Relaxed structures: LiAlO2

In LiAlO2, every Al atom was replaced by Sc or Ga. Each began in the structure of LiAlO2, and the atoms and the lattice relaxed within its symmetry.

LiAlO2 (P41212), relaxed in optB88-vdW (SIESTA):
{"group": "P4_12_12", "cell": {"a": 5.215, "c": 6.359}, "sites": [["Al", "4a", 0.1765, 0.1765, 0], ["Li", "4a", 0.1885, 0.1885, 0.5], ["O", "8b", 0.1655, 0.7925, 0.4793]]}

LiScO2 (P41212), relaxed in optB88-vdW (SIESTA):
{"group": "P4_12_12", "cell": {"a": 5.624, "c": 6.664}, "sites": [["Li", "4a", 0.187, 0.187, 0.5], ["O", "8b", 0.1843, 0.8107, 0.494], ["Sc", "4a", 0.1692, 0.1692, 0]]}

LiGaO2 (P41212), relaxed in optB88-vdW (SIESTA):
{"group": "P4_12_12", "cell": {"a": 5.356, "c": 6.504}, "sites": [["Ga", "4a", 0.1768, 0.1768, 0], ["Li", "4a", 0.1856, 0.1856, 0.5], ["O", "8b", 0.1771, 0.8033, 0.4894]]}

LiScO2 (P41212), held on the lattice of LiAlO2, relaxed in optB88-vdW (SIESTA):
{"group": "P4_12_12", "cell": {"a": 5.215, "c": 6.36}, "sites": [["Li", "4a", 0.1897, 0.1897, 0.5], ["O", "8b", 0.1739, 0.7926, 0.9962], ["Sc", "4a", 0.1663, 0.1663, 0]]}
